Tetragonal BaSiGe from first principles

BaSiGe was built from BaGe2 (I41/amd) by replacing 50% of the Ge by Si in an ordered pattern.

Method
PBEsol: plane-wave DFT (GPAW), gave the structure
PET-MAD-S 1.6: machine-learned potential, relaxed for itself

Computing times, on virtual CPUs of a shared server
Method | k-points | One run
PBEsol (GPAW) | 8×8×8 | 1.9 min on 2 CPUs
r2SCAN (VASP) | 8×8×8 | not given
PET-MAD-S 1.6 | n/a | under 1 s on 1 CPU
One run is the wall time to compute the 6-atom cell from scratch, at fixed geometry with those k-points, plus any analysis of its bands, orbitals and charges, which differs between methods.

The density of states is a broadened average over interpolated bands, and can be 20% or more from the value at the Fermi level itself.

Properties
Method | Formation energy (eV/atom) | Volume per atom (Å³) | Bulk modulus (GPa) | Density of states within 0.4 eV of E_F (states/eV per atom)
PBEsol | −0.461 | 26.06 | n/a | 0.34
PET-MAD-S 1.6 | −0.491 | 26.91 | 42 | n/a

It has no band gap in PBEsol.

Stability
At 0 K, PET-MAD-S 1.6 finds no imaginary vibration in a supercell of 48 atoms. Its PBEsol energy of mixing from BaGe2 and BaSi2 in the I41/amd structure is +14 meV/atom.

Structure
The crystal is tetragonal (I41md). Its primitive cell in POSCAR format:
BaSiGe
1.0
0 -4.6696 0
-4.6696 0 0
2.3348 -2.3348 -7.1712
Ge Si Ba
2 2 2
Direct
0.3337 0.1663 0.3325
0.5837 0.4163 0.8325
0.1663 0.3337 0.6674
0.4163 0.5837 0.1674
0 0 0.0001
0.75 0.75 0.5001